Relaxed structures: V2Pt2Se5Te3

In V2Pt2Se5Te3, the spins of the V atoms were started parallel, alternating in sign from one plane of V to the next, or absent. The atoms, the lattice and the sizes of the moments relaxed in each state.

V2Pt2Se5Te3 (P3m1), spins alternating (0001) planes, relaxed in rev-vdW-DF2 (VASP):
{"group": "P3m1", "cell": {"a": 3.744, "c": 22.337}, "sites": [["Pt", "1a", 0, 0, 0.2488], ["Pt", "1a", 0, 0, 0.7561], ["Se", "1b", "1/3", "2/3", 0.3077], ["Se", "1b", "1/3", "2/3", 0.5626], ["Se", "1b", "1/3", "2/3", 0.8169], ["Se", "1c", "2/3", "1/3", 0.1898], ["Se", "1c", "2/3", "1/3", 0.9348], ["Te", "1b", "1/3", "2/3", 0.0693], ["Te", "1c", "2/3", "1/3", 0.428], ["Te", "1c", "2/3", "1/3", 0.6888], ["V", "1a", 0, 0, 0.504], ["V", "1a", 0, 0, 0.9932]]}

V2Pt2Se5Te3 (P3m1), no spin, relaxed in rev-vdW-DF2 (VASP):
{"group": "P3m1", "cell": {"a": 3.684, "c": 22.989}, "sites": [["Pt", "1a", 0, 0, 0.248], ["Pt", "1a", 0, 0, 0.7571], ["Se", "1b", "1/3", "2/3", 0.3067], ["Se", "1b", "1/3", "2/3", 0.565], ["Se", "1b", "1/3", "2/3", 0.8176], ["Se", "1c", "2/3", "1/3", 0.1893], ["Se", "1c", "2/3", "1/3", 0.9323], ["Te", "1b", "1/3", "2/3", 0.0666], ["Te", "1c", "2/3", "1/3", 0.4305], ["Te", "1c", "2/3", "1/3", 0.6897], ["V", "1a", 0, 0, 0.5056], ["V", "1a", 0, 0, 0.9917]]}
